Relaxed structures: Hf3ZrO8

A uniaxial stress strained Hf3ZrO8 along [001]. Positive strain is tensile. Indices refer to the conventional cell of the ordered crystal (Amm2). On the tetragonal axes of the simpler crystal in which Zr and Hf aren't told apart, [001] is of the type <001>. The atoms and the rest of the lattice relaxed, so that the only stress is the imposed one.

Hf3ZrO8 (Amm2), -2% uniaxial strain along [001], relaxed in r2SCAN (VASP):
{"group": "Amm2", "cell": {"a": 3.58, "b": 7.157, "c": 10.166}, "sites": [["Hf", "2b", 0.5, 0, 0.0007], ["Hf", "4d", 0, 0.2495, 0.75], ["O", "2a", 0, 0, 0.1008], ["O", "2a", 0, 0, 0.3505], ["O", "2a", 0, 0, 0.6034], ["O", "2a", 0, 0, 0.8513], ["O", "4e", 0.5, 0.2475, 0.1491], ["O", "4e", 0.5, 0.2481, 0.8979], ["Zr", "2b", 0.5, 0, 0.4994]]}

Hf3ZrO8 (Amm2), -2% uniaxial strain along [001], relaxed in PBEsol (Quantum ESPRESSO):
{"group": "Amm2", "cell": {"a": 3.578, "b": 7.156, "c": 10.099}, "sites": [["Hf", "2b", 0.5, 0, 0.0005], ["Hf", "4d", 0, 0.25, 0.75], ["O", "2a", 0, 0, 0.1044], ["O", "2a", 0, 0, 0.354], ["O", "2a", 0, 0, 0.6054], ["O", "2a", 0, 0, 0.8546], ["O", "4e", 0.5, 0.2483, 0.1457], ["O", "4e", 0.5, 0.2492, 0.8951], ["Zr", "2b", 0.5, 0, 0.4996]]}

Hf3ZrO8 (Amm2), -1% uniaxial strain along [001], relaxed in r2SCAN (VASP):
{"group": "Amm2", "cell": {"a": 3.576, "b": 7.149, "c": 10.27}, "sites": [["Hf", "2b", 0.5, 0, 0.0007], ["Hf", "4d", 0, 0.2495, 0.75], ["O", "2a", 0, 0, 0.0992], ["O", "2a", 0, 0, 0.349], ["O", "2a", 0, 0, 0.6019], ["O", "2a", 0, 0, 0.8497], ["O", "4e", 0.5, 0.2474, 0.1506], ["O", "4e", 0.5, 0.2481, 0.8994], ["Zr", "2b", 0.5, 0, 0.4994]]}

Hf3ZrO8 (Amm2), -1% uniaxial strain along [001], relaxed in PBEsol (Quantum ESPRESSO):
{"group": "Amm2", "cell": {"a": 3.574, "b": 7.147, "c": 10.202}, "sites": [["Hf", "2b", 0.5, 0, 0.0005], ["Hf", "4d", 0, 0.2499, 0.75], ["O", "2a", 0, 0, 0.1028], ["O", "2a", 0, 0, 0.3524], ["O", "2a", 0, 0, 0.6039], ["O", "2a", 0, 0, 0.853], ["O", "4e", 0.5, 0.2483, 0.1473], ["O", "4e", 0.5, 0.2492, 0.8966], ["Zr", "2b", 0.5, 0, 0.4995]]}

Hf3ZrO8 (Amm2), +1% uniaxial strain along [001], relaxed in r2SCAN (VASP):
{"group": "Amm2", "cell": {"a": 3.569, "b": 7.133, "c": 10.477}, "sites": [["Hf", "2b", 0.5, 0, 0.0007], ["Hf", "4d", 0, 0.2495, 0.75], ["O", "2a", 0, 0, 0.0964], ["O", "2a", 0, 0, 0.3463], ["O", "2a", 0, 0, 0.5992], ["O", "2a", 0, 0, 0.8467], ["O", "4e", 0.5, 0.2474, 0.1535], ["O", "4e", 0.5, 0.2481, 0.9022], ["Zr", "2b", 0.5, 0, 0.4994]]}

Hf3ZrO8 (Amm2), +1% uniaxial strain along [001], relaxed in PBEsol (Quantum ESPRESSO):
{"group": "Amm2", "cell": {"a": 3.566, "b": 7.131, "c": 10.408}, "sites": [["Hf", "2b", 0.5, 0, 0.0005], ["Hf", "4d", 0, 0.2499, 0.75], ["O", "2a", 0, 0, 0.0997], ["O", "2a", 0, 0, 0.3494], ["O", "2a", 0, 0, 0.6009], ["O", "2a", 0, 0, 0.8499], ["O", "4e", 0.5, 0.2482, 0.1503], ["O", "4e", 0.5, 0.2492, 0.8997], ["Zr", "2b", 0.5, 0, 0.4995]]}

Hf3ZrO8 (Amm2), +2% uniaxial strain along [001], relaxed in r2SCAN (VASP):
{"group": "Amm2", "cell": {"a": 3.565, "b": 7.127, "c": 10.581}, "sites": [["Hf", "2b", 0.5, 0, 0.0007], ["Hf", "4d", 0, 0.2495, 0.75], ["O", "2a", 0, 0, 0.095], ["O", "2a", 0, 0, 0.345], ["O", "2a", 0, 0, 0.5979], ["O", "2a", 0, 0, 0.8453], ["O", "4e", 0.5, 0.2473, 0.1549], ["O", "4e", 0.5, 0.248, 0.9036], ["Zr", "2b", 0.5, 0, 0.4994]]}

Hf3ZrO8 (Amm2), +2% uniaxial strain along [001], relaxed in PBEsol (Quantum ESPRESSO):
{"group": "Amm2", "cell": {"a": 3.563, "b": 7.124, "c": 10.511}, "sites": [["Hf", "2b", 0.5, 0, 0.0006], ["Hf", "4d", 0, 0.2499, 0.75], ["O", "2a", 0, 0, 0.0983], ["O", "2a", 0, 0, 0.348], ["O", "2a", 0, 0, 0.5995], ["O", "2a", 0, 0, 0.8485], ["O", "4e", 0.5, 0.2482, 0.1518], ["O", "4e", 0.5, 0.2491, 0.9011], ["Zr", "2b", 0.5, 0, 0.4995]]}

Hf3ZrO8 (Amm2), +2% uniaxial strain along [001], other dimensions held, relaxed in r2SCAN (VASP):
{"group": "Amm2", "cell": {"a": 3.573, "b": 7.139, "c": 10.581}, "sites": [["Hf", "2b", 0.5, 0, 0.0008], ["Hf", "4d", 0, 0.2495, 0.7499], ["O", "2a", 0, 0, 0.0947], ["O", "2a", 0, 0, 0.3448], ["O", "2a", 0, 0, 0.5976], ["O", "2a", 0, 0, 0.845], ["O", "4e", 0.5, 0.2473, 0.1551], ["O", "4e", 0.5, 0.248, 0.9038], ["Zr", "2b", 0.5, 0, 0.4994]]}

Hf3ZrO8 (Amm2), +2% uniaxial strain along [001], other dimensions held, relaxed in PBEsol (Quantum ESPRESSO):
{"group": "Amm2", "cell": {"a": 3.57, "b": 7.138, "c": 10.511}, "sites": [["Hf", "2b", 0.5, 0, 0.0006], ["Hf", "4d", 0, 0.2499, 0.75], ["O", "2a", 0, 0, 0.098], ["O", "2a", 0, 0, 0.3477], ["O", "2a", 0, 0, 0.5992], ["O", "2a", 0, 0, 0.8482], ["O", "4e", 0.5, 0.2481, 0.152], ["O", "4e", 0.5, 0.2491, 0.9014], ["Zr", "2b", 0.5, 0, 0.4995]]}
